Relaxed structures: Ge2BiSbTe5

Films of Ge2BiSbTe5 with (010) faces were cut to different thicknesses. Each has the bulk's composition, and bare surfaces. Indices refer to the conventional cell of the ordered crystal (Cm). The in-plane lattice was held at the bulk's, and all atoms relaxed.

The (010) surface of Ge2BiSbTe5 (Cm), 6.1 Å film, relaxed in PBEsol (GPAW):
18
Lattice="9.5491 0.0022 0 -0.0642 9.4987 0 0 0 16.0292" pbc="T T F"
Te 8.582 2.693 6.199
Te 2.965 0.887 6.468
Te 4.734 4.758 6.475
Te 1.069 6.771 6.546
Te 6.622 8.605 6.612
Sb 1.711 3.713 6.654
Bi 7.716 5.63 6.717
Ge 5.65 2.084 6.802
Ge 9.414 0.015 6.879
Ge 4.607 4.763 9.15
Ge 0.843 6.832 9.227
Bi 2.973 0.88 9.312
Te 1.88 3.855 9.417
Sb 6.453 8.463 9.375
Te 5.876 2.023 9.483
Te 9.54 0.01 9.555
Te 7.708 5.638 9.561
Te 3.776 7.441 9.83
